Crystal record: Ag2Cu7Sn3 (P3m1)

The starting structure is that of Cu3Sn (Fm-3m), with 2/9 of the Cu replaced by Ag in one ordered arrangement.

How was it computed?
VASP relaxed the cell in PBEsol, with PBE PAW potentials (Cu, Ag, Sn_d), a 500 eV cutoff, Gaussian smearing of 0.1 eV. A copy was also relaxed with the machine-learned potential MACE-MPA-0.

Computing times, on virtual CPUs of a shared server
Method | k-points | One run
PBEsol (VASP) | 8×8×3 | 3.2 min on 2 CPUs
r2SCAN (VASP) | 8×8×3 | 3.9 min on 6 CPUs
MACE-MPA-0 | n/a | under 1 s on 1 CPU
One run is the wall time to compute the 12-atom cell from scratch, at fixed geometry with those k-points, plus any analysis of its bands, orbitals and charges, which differs between methods.

A machine-learned potential finds that this structure, once disturbed, distorts and gains at least 58 meV per atom. The density of states is a broadened average over interpolated bands, and can be 20% or more from the value at the Fermi level itself.

Where are the atoms?
Trigonal, P3m1 (No. 156), with a = 4.378 Å, c = 10.812 Å
Cu 1b (1/3, 2/3, 0.8324), 1a (0, 0, 0.7477), 1c (2/3, 1/3, 0.9049), 1a (0, 0, 0.5109), 1c (2/3, 1/3, 0.4222), 1b (1/3, 2/3, 0.5939), 1b (1/3, 2/3, 0.0724)
Ag 1c (2/3, 1/3, 0.1539), 1a (0, 0, 0.2562)
Sn 1a (0, 0, 0.9894), 1c (2/3, 1/3, 0.6652), 1b (1/3, 2/3, 0.3509)

What is known of its stability?
At 0 K, MACE-MPA-0 finds it unstable, with imaginary vibration at the zone centre (down to 26i cm⁻¹). In PBEsol it is unstable against its elements.

What does the calculation predict?
Property | Method and value
Formation energy (eV/atom) | PBEsol gives 0.059, MACE-MPA-0 gives 0.078
Volume per atom (Å³) | PBEsol gives 14.95, MACE-MPA-0 gives 15.70
Density of states within 0.4 eV of E_F (states/eV per atom) | PBEsol gives 0.23

It has no band gap in PBEsol.